In3Ga3P2As4 (C222)

The starting structure is that of InAs (F-43m), with 1/3 of the As replaced by P and 1/2 of the In replaced by Ga in one ordered arrangement.

Method
We optimised the atoms and lattice with plane-wave PBE in VASP, keeping the symmetry. We then ran r2SCAN (GPAW) on the result. For comparison we relaxed it with the machine-learned potential MACE-MPA-0.

Computing times, on virtual CPUs of a shared server
Method | k-points | One run
PBE (VASP) | 5×5×4 | not given
r2SCAN (GPAW) | 5×5×4 | 23 min on 8 CPUs
HSEsol (VASP) | 3×3×3 | not given
MACE-MPA-0 | n/a | under 1 s on 1 CPU
One run is the wall time to compute the 12-atom cell from scratch, at fixed geometry with those k-points, plus any analysis of its bands, orbitals and charges, which differs between methods.

The formation energy's elemental references include orthorhombic P.

Structure
The crystal is orthorhombic (C222). Its primitive cell in POSCAR format:
In3Ga3P2As4
1.0
2.9352 -8.8193 0
2.9352 8.8193 0
0 0 5.9232
P Ga As In
2 3 4 3
Direct
0 0.5 0.7304
0.5 0 0.2696
0.5 0.5 0.5
0.8286 0.1714 0.5
0.1714 0.8286 0.5
0.3344 0.1637 0.73
0.8363 0.6656 0.27
0.6656 0.8363 0.73
0.1637 0.3344 0.27
0 0 0
0.3299 0.6701 0
0.6701 0.3299 0

Properties
Property | Method and value
Band gap (eV) | PBE gives 0.00, r2SCAN gives 0.39
Formation energy (eV/atom) | PBE gives −0.279, MACE-MPA-0 gives −0.287
Volume per atom (Å³) | PBE gives 25.56, MACE-MPA-0 gives 25.69
Bulk modulus (GPa) | MACE-MPA-0 gives 61
Harmonic-mean electron mass (m_e) | r2SCAN gives 0.032
Harmonic-mean hole mass (m_e) | r2SCAN gives 0.07

It has no band gap in PBE. The tight-binding model GFN1-xTB has no result, as it failed a test of convergence.

Stability
At 0 K, MACE-MPA-0 finds no imaginary vibration in a supercell of 24 atoms.